Relaxed structures: MnGa2O4

In MnGa2O4, one Mn atom in 5 was replaced by Fe or Au. All runs used one cell of 35 atoms, in which the atoms and the lattice relaxed.

Fe substituting for Mn in MnGa2O4 (I-4), 1 in 5, spin-polarized, relaxed in r2SCAN:
{"group": "I-4", "cell": {"a": 10.566, "c": 8.422}, "sites": [["Fe", "2a", 0, 0, 0], ["Ga", "2b", 0, 0, 0.5], ["Ga", "2d", 0, 0.5, 0.75], ["Ga", "8g", 0.1002, 0.1978, 0.2483], ["Ga", "8g", 0.1005, 0.6994, 0], ["Mn", "8g", 0.0995, 0.6999, 0.4985], ["O", "8g", 0.0319, 0.8348, 0.1108], ["O", "8g", 0.0327, 0.3665, 0.8838], ["O", "8g", 0.0651, 0.8669, 0.617], ["O", "8g", 0.0681, 0.3334, 0.38], ["O", "8g", 0.2329, 0.7645, 0.882]]}

Fe substituting for Mn in MnGa2O4 (I-4), 1 in 5, spin-polarized, relaxed in PBEsol:
{"group": "I-4", "cell": {"a": 10.478, "c": 8.506}, "sites": [["Fe", "2a", 0, 0, 0], ["Ga", "2b", 0, 0, 0.5], ["Ga", "2d", 0, 0.5, 0.75], ["Ga", "8g", 0.1004, 0.6995, 0], ["Ga", "8g", 0.1005, 0.1976, 0.2486], ["Mn", "8g", 0.0992, 0.6997, 0.4982], ["O", "8g", 0.0326, 0.8374, 0.111], ["O", "8g", 0.0348, 0.3657, 0.8839], ["O", "8g", 0.064, 0.8647, 0.6169], ["O", "8g", 0.0663, 0.3343, 0.3798], ["O", "8g", 0.235, 0.7639, 0.8823]]}

Fe substituting for Mn in MnGa2O4 (I-4), 1 in 5, spin-polarized, relaxed in r2SCAN+rVV10:
{"group": "I-4", "cell": {"a": 10.534, "c": 8.37}, "sites": [["Fe", "2a", 0, 0, 0], ["Ga", "2b", 0, 0, 0.5], ["Ga", "2d", 0, 0.5, 0.75], ["Ga", "8g", 0.1003, 0.1977, 0.2482], ["Ga", "8g", 0.1005, 0.6992, 0.0001], ["Mn", "8g", 0.0995, 0.6999, 0.4983], ["O", "8g", 0.0329, 0.8353, 0.1115], ["O", "8g", 0.0333, 0.3655, 0.883], ["O", "8g", 0.0639, 0.8663, 0.6179], ["O", "8g", 0.0675, 0.3343, 0.379], ["O", "8g", 0.2335, 0.7633, 0.8811]]}

Au substituting for Mn in MnGa2O4 (I-4), 1 in 5, spin-polarized, relaxed in r2SCAN:
{"group": "C2", "cell": {"a": 14.863, "b": 8.086, "c": 10.508, "beta": 131.85}, "sites": [["Au", "2b", 0, 0.0803, 0.5], ["Ga", "2a", 0, 0.2553, 0], ["Ga", "2b", 0, 0.5018, 0.5], ["Ga", "4c", 0.0961, 0.7428, 0.3905], ["Ga", "4c", 0.1017, 0.9847, 0.9095], ["Ga", "4c", 0.193, 0.2608, 0.7975], ["Ga", "4c", 0.2037, 0.4775, 0.294], ["Mn", "4c", 0.0991, 0.5585, 0.8979], ["Mn", "4c", 0.201, 0.0157, 0.3077], ["O", "4c", 0.0296, 0.1126, 0.1636], ["O", "4c", 0.0624, 0.8021, 0.777], ["O", "4c", 0.0697, 0.4068, 0.7103], ["O", "4c", 0.0752, 0.5921, 0.2376], ["O", "4c", 0.1309, 0.3876, 0.082], ["O", "4c", 0.1322, 0.6169, 0.5637], ["O", "4c", 0.1738, 0.8867, 0.1176], ["O", "4c", 0.1775, 0.124, 0.6413], ["O", "4c", 0.2242, 0.8823, 0.4961], ["O", "4c", 0.2261, 0.108, 0.9543]]}

Au substituting for Mn in MnGa2O4 (I-4), 1 in 5, spin-polarized, relaxed in PBEsol:
{"group": "C2", "cell": {"a": 14.787, "b": 8.114, "c": 10.447, "beta": 131.77}, "sites": [["Au", "2b", 0, 0.0842, 0.5], ["Ga", "2a", 0, 0.2552, 0], ["Ga", "2b", 0, 0.5014, 0.5], ["Ga", "4c", 0.0963, 0.7425, 0.3889], ["Ga", "4c", 0.1013, 0.9841, 0.9089], ["Ga", "4c", 0.1935, 0.2609, 0.7975], ["Ga", "4c", 0.204, 0.4756, 0.294], ["Mn", "4c", 0.0993, 0.5576, 0.8982], ["Mn", "4c", 0.2012, 0.0191, 0.3076], ["O", "4c", 0.0313, 0.112, 0.166], ["O", "4c", 0.0639, 0.7996, 0.7785], ["O", "4c", 0.0695, 0.4074, 0.7119], ["O", "4c", 0.0738, 0.5905, 0.2346], ["O", "4c", 0.1317, 0.3866, 0.0804], ["O", "4c", 0.1335, 0.6171, 0.5648], ["O", "4c", 0.1737, 0.8888, 0.1201], ["O", "4c", 0.1769, 0.1246, 0.6386], ["O", "4c", 0.2242, 0.8836, 0.4934], ["O", "4c", 0.2271, 0.1074, 0.9554]]}

Au substituting for Mn in MnGa2O4 (I-4), 1 in 5, spin-polarized, relaxed in r2SCAN+rVV10:
{"group": "C2", "cell": {"a": 14.778, "b": 8.034, "c": 10.414, "beta": 131.48}, "sites": [["Au", "2b", 0, 0.0787, 0.5], ["Ga", "2a", 0, 0.2557, 0], ["Ga", "2b", 0, 0.5007, 0.5], ["Ga", "4c", 0.0961, 0.7439, 0.3907], ["Ga", "4c", 0.1015, 0.9846, 0.9088], ["Ga", "4c", 0.1932, 0.2611, 0.7975], ["Ga", "4c", 0.2035, 0.4766, 0.2937], ["Mn", "4c", 0.099, 0.5598, 0.8981], ["Mn", "4c", 0.2012, 0.0183, 0.3077], ["O", "4c", 0.0299, 0.1132, 0.1652], ["O", "4c", 0.0629, 0.8022, 0.7744], ["O", "4c", 0.0687, 0.4055, 0.7105], ["O", "4c", 0.0748, 0.5936, 0.2357], ["O", "4c", 0.1315, 0.3864, 0.0812], ["O", "4c", 0.1322, 0.6177, 0.5651], ["O", "4c", 0.1724, 0.885, 0.117], ["O", "4c", 0.1771, 0.1234, 0.64], ["O", "4c", 0.2261, 0.8805, 0.4968], ["O", "4c", 0.2267, 0.1086, 0.9561]]}
